Relaxed structures: Ca2SnGeSe4

Biaxial strain was applied to Ca2SnGeSe4 in the (001) plane. Positive strain is tensile. Indices refer to the conventional cell of the ordered crystal (P2/m). On the hexagonal axes of the simpler crystal in which Ge and Sn aren't told apart, (001) is of the type {0001}. The atoms and the rest of the lattice relaxed, so that the only stress is the imposed one.

Ca2SnGeSe4 (P2/m), relaxed in LDA (VASP):
{"group": "P2/m", "cell": {"a": 7.077, "b": 4.081, "c": 7.149, "beta": 109.22}, "sites": [["Ca", "1a", 0, 0, 0], ["Ca", "1e", 0.5, 0.5, 0], ["Ge", "1g", 0.5, 0, 0.5], ["Se", "2m", 0.2593, 0, 0.753], ["Se", "2n", 0.2595, 0.5, 0.2538], ["Sn", "1f", 0, 0.5, 0.5]]}

Ca2SnGeSe4 (P2/m), -0.75% biaxial strain in the (001) plane, relaxed in r2SCAN (our DFT code):
{"group": "P2/m", "cell": {"a": 7.183, "b": 4.143, "c": 7.314, "beta": 109.07}, "sites": [["Ca", "1a", 0, 0, 0], ["Ca", "1e", 0.5, 0.5, 0], ["Ge", "1g", 0.5, 0, 0.5], ["Se", "2m", 0.2584, 0, 0.7522], ["Se", "2n", 0.2592, 0.5, 0.2544], ["Sn", "1f", 0, 0.5, 0.5]]}

Ca2SnGeSe4 (P2/m), -0.75% biaxial strain in the (001) plane, relaxed in PBEsol (our DFT code):
{"group": "P2/m", "cell": {"a": 7.096, "b": 4.092, "c": 7.247, "beta": 109.01}, "sites": [["Ca", "1a", 0, 0, 0], ["Ca", "1e", 0.5, 0.5, 0], ["Ge", "1g", 0.5, 0, 0.5], ["Se", "2m", 0.2591, 0, 0.7516], ["Se", "2n", 0.2603, 0.5, 0.2555], ["Sn", "1f", 0, 0.5, 0.5]]}

Ca2SnGeSe4 (P2/m), -0.75% biaxial strain in the (001) plane, relaxed in LDA (VASP):
{"group": "P2/m", "cell": {"a": 7.024, "b": 4.051, "c": 7.188, "beta": 108.97}, "sites": [["Ca", "1a", 0, 0, 0], ["Ca", "1e", 0.5, 0.5, 0], ["Ge", "1g", 0.5, 0, 0.5], ["Se", "2m", 0.2592, 0, 0.753], ["Se", "2n", 0.2595, 0.5, 0.254], ["Sn", "1f", 0, 0.5, 0.5]]}

Ca2SnGeSe4 (P2/m), -0.75% biaxial strain in the (001) plane, relaxed in HSE06 (our DFT code):
{"group": "P2/m", "cell": {"a": 7.186, "b": 4.144, "c": 7.312, "beta": 109.07}, "sites": [["Ca", "1a", 0, 0, 0], ["Ca", "1e", 0.5, 0.5, 0], ["Ge", "1g", 0.5, 0, 0.5], ["Se", "2m", 0.2585, 0, 0.7512], ["Se", "2n", 0.26, 0.5, 0.2555], ["Sn", "1f", 0, 0.5, 0.5]]}

Ca2SnGeSe4 (P2/m), -1.5% biaxial strain in the (001) plane, relaxed in r2SCAN (our DFT code):
{"group": "P2/m", "cell": {"a": 7.128, "b": 4.112, "c": 7.35, "beta": 108.83}, "sites": [["Ca", "1a", 0, 0, 0], ["Ca", "1e", 0.5, 0.5, 0], ["Ge", "1g", 0.5, 0, 0.5], ["Se", "2m", 0.2584, 0, 0.7523], ["Se", "2n", 0.2592, 0.5, 0.2546], ["Sn", "1f", 0, 0.5, 0.5]]}

Ca2SnGeSe4 (P2/m), -1.5% biaxial strain in the (001) plane, relaxed in PBEsol (our DFT code):
{"group": "P2/m", "cell": {"a": 7.043, "b": 4.061, "c": 7.285, "beta": 108.75}, "sites": [["Ca", "1a", 0, 0, 0], ["Ca", "1e", 0.5, 0.5, 0], ["Ge", "1g", 0.5, 0, 0.5], ["Se", "2m", 0.259, 0, 0.7516], ["Se", "2n", 0.2603, 0.5, 0.2556], ["Sn", "1f", 0, 0.5, 0.5]]}

Ca2SnGeSe4 (P2/m), -1.5% biaxial strain in the (001) plane, relaxed in LDA (VASP):
{"group": "P2/m", "cell": {"a": 6.971, "b": 4.02, "c": 7.228, "beta": 108.71}, "sites": [["Ca", "1a", 0, 0, 0], ["Ca", "1e", 0.5, 0.5, 0], ["Ge", "1g", 0.5, 0, 0.5], ["Se", "2m", 0.2592, 0, 0.753], ["Se", "2n", 0.2596, 0.5, 0.2542], ["Sn", "1f", 0, 0.5, 0.5]]}

Ca2SnGeSe4 (P2/m), -1.5% biaxial strain in the (001) plane, relaxed in HSE06 (our DFT code):
{"group": "P2/m", "cell": {"a": 7.131, "b": 4.112, "c": 7.348, "beta": 108.82}, "sites": [["Ca", "1a", 0, 0, 0], ["Ca", "1e", 0.5, 0.5, 0], ["Ge", "1g", 0.5, 0, 0.5], ["Se", "2m", 0.2584, 0, 0.7513], ["Se", "2n", 0.26, 0.5, 0.2557], ["Sn", "1f", 0, 0.5, 0.5]]}

Ca2SnGeSe4 (P2/m), -2.25% biaxial strain in the (001) plane, relaxed in r2SCAN (our DFT code):
{"group": "P2/m", "cell": {"a": 7.074, "b": 4.08, "c": 7.386, "beta": 108.58}, "sites": [["Ca", "1a", 0, 0, 0], ["Ca", "1e", 0.5, 0.5, 0], ["Ge", "1g", 0.5, 0, 0.5], ["Se", "2m", 0.2583, 0, 0.7523], ["Se", "2n", 0.2593, 0.5, 0.2548], ["Sn", "1f", 0, 0.5, 0.5]]}

Ca2SnGeSe4 (P2/m), -2.25% biaxial strain in the (001) plane, relaxed in PBEsol (our DFT code):
{"group": "P2/m", "cell": {"a": 6.989, "b": 4.031, "c": 7.324, "beta": 108.5}, "sites": [["Ca", "1a", 0, 0, 0], ["Ca", "1e", 0.5, 0.5, 0], ["Ge", "1g", 0.5, 0, 0.5], ["Se", "2m", 0.2589, 0, 0.7516], ["Se", "2n", 0.2604, 0.5, 0.2558], ["Sn", "1f", 0, 0.5, 0.5]]}

Ca2SnGeSe4 (P2/m), -2.25% biaxial strain in the (001) plane, relaxed in LDA (VASP):
{"group": "P2/m", "cell": {"a": 6.918, "b": 3.99, "c": 7.268, "beta": 108.46}, "sites": [["Ca", "1a", 0, 0, 0], ["Ca", "1e", 0.5, 0.5, 0], ["Ge", "1g", 0.5, 0, 0.5], ["Se", "2m", 0.2591, 0, 0.753], ["Se", "2n", 0.2596, 0.5, 0.2543], ["Sn", "1f", 0, 0.5, 0.5]]}

Ca2SnGeSe4 (P2/m), -2.25% biaxial strain in the (001) plane, relaxed in HSE06 (our DFT code):
{"group": "P2/m", "cell": {"a": 7.077, "b": 4.081, "c": 7.384, "beta": 108.58}, "sites": [["Ca", "1a", 0, 0, 0], ["Ca", "1e", 0.5, 0.5, 0], ["Ge", "1g", 0.5, 0, 0.5], ["Se", "2m", 0.2584, 0, 0.7514], ["Se", "2n", 0.2601, 0.5, 0.2558], ["Sn", "1f", 0, 0.5, 0.5]]}

Ca2SnGeSe4 (P2/m), -2.25% biaxial strain in the (001) plane, other dimensions held, relaxed in r2SCAN (our DFT code):
{"group": "P2/m", "cell": {"a": 7.074, "b": 4.08, "c": 7.26, "beta": 108.92}, "sites": [["Ca", "1a", 0, 0, 0], ["Ca", "1e", 0.5, 0.5, 0], ["Ge", "1g", 0.5, 0, 0.5], ["Se", "2m", 0.2586, 0, 0.7523], ["Se", "2n", 0.2594, 0.5, 0.2545], ["Sn", "1f", 0, 0.5, 0.5]]}

Ca2SnGeSe4 (P2/m), -2.25% biaxial strain in the (001) plane, other dimensions held, relaxed in PBEsol (our DFT code):
{"group": "P2/m", "cell": {"a": 6.989, "b": 4.031, "c": 7.19, "beta": 108.86}, "sites": [["Ca", "1a", 0, 0, 0], ["Ca", "1e", 0.5, 0.5, 0], ["Ge", "1g", 0.5, 0, 0.5], ["Se", "2m", 0.2593, 0, 0.7518], ["Se", "2n", 0.2604, 0.5, 0.2554], ["Sn", "1f", 0, 0.5, 0.5]]}

Ca2SnGeSe4 (P2/m), -2.25% biaxial strain in the (001) plane, other dimensions held, relaxed in LDA (VASP):
{"group": "P2/m", "cell": {"a": 6.918, "b": 3.99, "c": 7.132, "beta": 108.82}, "sites": [["Ca", "1a", 0, 0, 0], ["Ca", "1e", 0.5, 0.5, 0], ["Ge", "1g", 0.5, 0, 0.5], ["Se", "2m", 0.2594, 0, 0.7532], ["Se", "2n", 0.2596, 0.5, 0.2539], ["Sn", "1f", 0, 0.5, 0.5]]}

Ca2SnGeSe4 (P2/m), -2.25% biaxial strain in the (001) plane, other dimensions held, relaxed in HSE06 (our DFT code):
{"group": "P2/m", "cell": {"a": 7.077, "b": 4.081, "c": 7.258, "beta": 108.92}, "sites": [["Ca", "1a", 0, 0, 0], ["Ca", "1e", 0.5, 0.5, 0], ["Ge", "1g", 0.5, 0, 0.5], ["Se", "2m", 0.2586, 0, 0.7514], ["Se", "2n", 0.2601, 0.5, 0.2555], ["Sn", "1f", 0, 0.5, 0.5]]}
